Sn3Mg2Se2Te3 (Immm)

This crystal was derived from Pb3Hg2Se2Te3 (Immm; itself made from PbTe by substitution) by replacing Hg by Mg, then replacing Pb by Sn.

How was it computed?
Structure relaxed by HSE06 in the program VASP. Relaxed separately: r2SCAN (VASP) and the machine-learned potential PET-MAD-S 1.6.

Computing times, on virtual CPUs of a shared AMD EPYC server
Method | k-points | One run
HSE06 (VASP) | 3×3×3 | 5.5 min on 16 CPUs
r2SCAN (VASP) | 6×6×6 | 4.7 min on 4 CPUs
TASK (VASP) | 6×6×6 | 16 min on 2 CPUs
B1WC (VASP) | 3×3×3 | 2.6 min on 16 CPUs
PET-MAD-S 1.6 | n/a | under 1 s on 1 CPU
One run is the wall time to compute the 10-atom cell from scratch, at fixed geometry with those k-points, plus any analysis of its bands, orbitals and charges, which differs between methods. Semilocal runs correct the energies, forces and stresses of HSE06 (VASP) for a coarse k-mesh, and a single run's time leaves them out.

A machine-learned potential finds that this structure, once disturbed, distorts and gains at least 11 meV per atom. Spin-orbit coupling is left out of the properties listed below, though the crystal holds Te. The HSE06 k-mesh is coarse, which can put its gap about 0.1 eV off.

Where are the atoms?
data_Sn3Mg2Se2Te3
_symmetry_space_group_name_H-M 'Immm'
_symmetry_Int_Tables_number 71
_cell_length_a 4.21
_cell_length_b 6.194
_cell_length_c 21.38
_cell_angle_alpha 90
_cell_angle_beta 90
_cell_angle_gamma 90
loop_
_atom_site_label
_atom_site_fract_x
_atom_site_fract_y
_atom_site_fract_z
Se1 0 0 0.2899
Te1 0 0 0.1113
Te2 0 0 0.5
Mg1 0.5 0 0.2109
Sn1 0 0.5 0.1085
Sn2 0.5 0 0

What does the calculation predict?
Band gap (eV): HSE06 gives 0.64, r2SCAN gives 0.49
Formation energy (eV/atom): HSE06 gives −0.609, r2SCAN gives −0.619, PET-MAD-S 1.6 gives −0.639
Volume per atom (Å³): HSE06 gives 27.88, r2SCAN gives 28.10, PET-MAD-S 1.6 gives 28.04
Harmonic-mean electron mass (m_e): r2SCAN gives 0.260
Harmonic-mean hole mass (m_e): r2SCAN gives 0.12

In HSE06 the gap is indirect. PBEsol in the program VASP disagrees on the band gap, giving 0.22 eV. TASK in the program VASP disagrees on the band gap, giving 0.90 eV.

What is known of its stability?
At 0 K, PET-MAD-S 1.6 finds it unstable, with imaginary vibration at the zone centre (down to 123i cm⁻¹).